Relaxed structures: RbNaO

Films of RbNaO with (100) faces were cut to different thicknesses. Each has the bulk's composition, and bare surfaces. The in-plane lattice was held at the bulk's, and all atoms relaxed.

RbNaO (P4/nmm), relaxed in HSE06 (VASP):
{"group": "P4/nmm", "origin": 2, "cell": {"a": 4.066, "c": 6.549}, "sites": [["Na", "2a", 0.25, 0.75, 0], ["O", "2c", 0.25, 0.25, 0.1946], ["Rb", "2c", 0.25, 0.25, 0.6436]]}

The (100) surface of RbNaO (P4/nmm), 4.0 Å film, relaxed in HSE06 (VASP):
6
Lattice="4.069 0 0 0 6.535 0 0 0 15.0249" pbc="T T F"
Rb 0 3.788 6.078
Na 2.034 0.607 6.816
O 0 1.528 7.456
O 2.034 5.007 7.569
Na 0 5.928 8.209
Rb 2.034 2.747 8.947

The (100) surface of RbNaO (P4/nmm), 4.0 Å film, relaxed in PBEsol (VASP):
6
Lattice="4.0497 0 0 0 6.4945 0 0 0 15.0249" pbc="T T F"
Rb 0 3.772 6.08
Na 2.025 0.605 6.78
O 0 1.531 7.469
O 2.025 4.963 7.556
Na 0 5.889 8.245
Rb 2.025 2.722 8.945

The (100) surface of RbNaO (P4/nmm), 4.0 Å film, relaxed in r2SCAN (VASP):
6
Lattice="4.058 0 0 0 6.4849 0 0 0 15.0249" pbc="T T F"
Rb 0 3.779 6.06
Na 2.029 0.612 6.809
O 0 1.513 7.44
O 2.029 4.972 7.585
Na 0 5.873 8.216
Rb 2.029 2.706 8.965

The (100) surface of RbNaO (P4/nmm), 6.1 Å film, relaxed in HSE06 (VASP):
9
Lattice="4.069 0 0 0 6.535 0 0 0 17.0499" pbc="T T F"
Na 2.034 0.666 5.918
O 0 1.211 6.566
Rb 0 4.055 6.58
Rb 2.034 2.044 8.525
O 2.034 4.844 8.525
Na 0 6.33 8.525
O 0 1.211 10.484
Rb 0 4.055 10.47
Na 2.034 0.666 11.132

The (100) surface of RbNaO (P4/nmm), 6.1 Å film, relaxed in PBEsol (VASP):
9
Lattice="4.0497 0 0 0 6.4945 0 0 0 17.0499" pbc="T T F"
Na 2.025 0.663 5.902
O 0 1.225 6.596
Rb 0 4.014 6.591
Rb 2.025 2.032 8.525
O 2.025 4.802 8.525
Na 0 6.287 8.525
O 0 1.225 10.454
Rb 0 4.014 10.459
Na 2.025 0.663 11.148

The (100) surface of RbNaO (P4/nmm), 6.1 Å film, relaxed in r2SCAN (VASP):
9
Lattice="4.058 0 0 0 6.4849 0 0 0 17.0499" pbc="T T F"
Na 2.029 0.618 5.955
O 0 1.2 6.592
Rb 0 4.032 6.574
Rb 2.029 2.041 8.525
O 2.029 4.862 8.525
Na 0 6.286 8.525
O 0 1.2 10.458
Rb 0 4.032 10.475
Na 2.029 0.618 11.095

The (100) surface of RbNaO (P4/nmm), 8.1 Å film, relaxed in HSE06 (VASP):
12
Lattice="4.069 0 0 0 6.535 0 0 0 19.0748" pbc="T T F"
Rb 0 3.186 5.215
Na 2.034 6.506 5.885
O 0 0.895 6.481
O 2.034 4.396 6.76
Na 0 5.334 7.32
Rb 2.034 2.07 8.038
Rb 0 4.465 11.036
Na 2.034 1.201 11.755
O 0 2.139 12.315
O 2.034 5.64 12.594
Na 0 0.029 13.19
Rb 2.034 3.349 13.859

The (100) surface of RbNaO (P4/nmm), 8.1 Å film, relaxed in PBEsol (VASP):
12
Lattice="4.0497 0 0 0 6.4945 0 0 0 19.0748" pbc="T T F"
Rb 0 3.264 5.122
Na 2.025 0.053 5.757
O 0 0.985 6.413
O 2.025 4.437 6.64
Na 0 5.382 7.28
Rb 2.025 2.135 7.948
Rb 0 4.359 11.127
Na 2.025 1.112 11.795
O 0 2.057 12.435
O 2.025 5.51 12.662
Na 0 6.442 13.318
Rb 2.025 3.231 13.952

The (100) surface of RbNaO (P4/nmm), 8.1 Å film, relaxed in r2SCAN (VASP):
12
Lattice="4.058 0 0 0 6.4849 0 0 0 19.0748" pbc="T T F"
Rb 0 3.244 5.286
Na 2.029 0.025 5.93
O 0 0.928 6.522
O 2.029 4.42 6.871
Na 0 5.343 7.412
Rb 2.029 2.068 8.136
Rb 0 4.417 10.938
Na 2.029 1.142 11.662
O 0 2.065 12.204
O 2.029 5.557 12.553
Na 0 6.46 13.145
Rb 2.029 3.24 13.789

The (100) surface of RbNaO (P4/nmm), 10.1 Å film, relaxed in HSE06 (VASP):
15
Lattice="4.069 0 0 0 6.535 0 0 0 21.0997" pbc="T T F"
Na 2.034 0.724 6.079
Rb 0 4.093 6.54
O 0 1.386 6.64
Na 0 6.41 8.419
O 2.034 5.056 8.463
Rb 2.034 2.186 8.665
O 0 1.035 10.55
Rb 0 4.137 10.55
Na 2.034 6.34 10.55
Rb 2.034 2.186 12.434
O 2.034 5.056 12.637
Na 0 6.41 12.681
O 0 1.386 14.46
Rb 0 4.093 14.559
Na 2.034 0.724 15.021

The (100) surface of RbNaO (P4/nmm), 10.1 Å film, relaxed in PBEsol (VASP):
15
Lattice="4.0497 0 0 0 6.4945 0 0 0 21.0997" pbc="T T F"
Na 2.025 0.734 6.047
Rb 0 4.072 6.563
O 0 1.393 6.668
Na 0 6.365 8.428
O 2.025 5 8.48
Rb 2.025 2.178 8.661
O 0 1.054 10.55
Rb 0 4.065 10.55
Na 2.025 6.298 10.55
Rb 2.025 2.178 12.438
O 2.025 5 12.62
Na 0 6.365 12.671
O 0 1.393 14.432
Rb 0 4.072 14.537
Na 2.025 0.734 15.052

The (100) surface of RbNaO (P4/nmm), 10.1 Å film, relaxed in r2SCAN (VASP):
15
Lattice="4.058 0 0 0 6.4849 0 0 0 21.0997" pbc="T T F"
Na 2.029 0.621 6.175
Rb 0 4.061 6.514
O 0 1.365 6.684
Na 0 6.357 8.444
O 2.029 5.073 8.454
Rb 2.029 2.195 8.657
O 0 1.043 10.55
Rb 0 4.113 10.55
Na 2.029 6.329 10.55
Rb 2.029 2.195 12.442
O 2.029 5.073 12.645
Na 0 6.357 12.656
O 0 1.365 14.415
Rb 0 4.061 14.586
Na 2.029 0.621 14.924
